Relaxed structures: AuAgIn

In AuAgIn, every Ag atom was replaced by Cu or Bi. Each began in the structure of AuAgIn, and the atoms and the lattice relaxed within its symmetry.

AuCuIn (F-43m), unstable to distortion according to a learned potential, relaxed in r2SCAN (VASP):
{"group": "F-43m", "cell": {"a": 6.216}, "sites": [["Au", "4a", 0, 0, 0], ["Cu", "4d", 0.25, 0.25, 0.75], ["In", "4c", 0.25, 0.25, 0.25]]}

AuCuIn (F-43m), unstable to distortion according to a learned potential, relaxed in LDA (GPAW):
{"group": "F-43m", "cell": {"a": 6.107}, "sites": [["Au", "4a", 0, 0, 0], ["Cu", "4d", 0.25, 0.25, 0.75], ["In", "4c", 0.25, 0.25, 0.25]]}

AuCuIn (F-43m), held on the lattice of AuAgIn, relaxed in r2SCAN (VASP):
{"group": "F-43m", "cell": {"a": 6.431}, "sites": [["Au", "4a", 0, 0, 0], ["Cu", "4d", 0.25, 0.25, 0.75], ["In", "4c", 0.25, 0.25, 0.25]]}

AuCuIn (F-43m), held on the lattice of AuAgIn, relaxed in LDA (GPAW):
{"group": "F-43m", "cell": {"a": 6.302}, "sites": [["Au", "4a", 0, 0, 0], ["Cu", "4d", 0.25, 0.25, 0.75], ["In", "4c", 0.25, 0.25, 0.25]]}
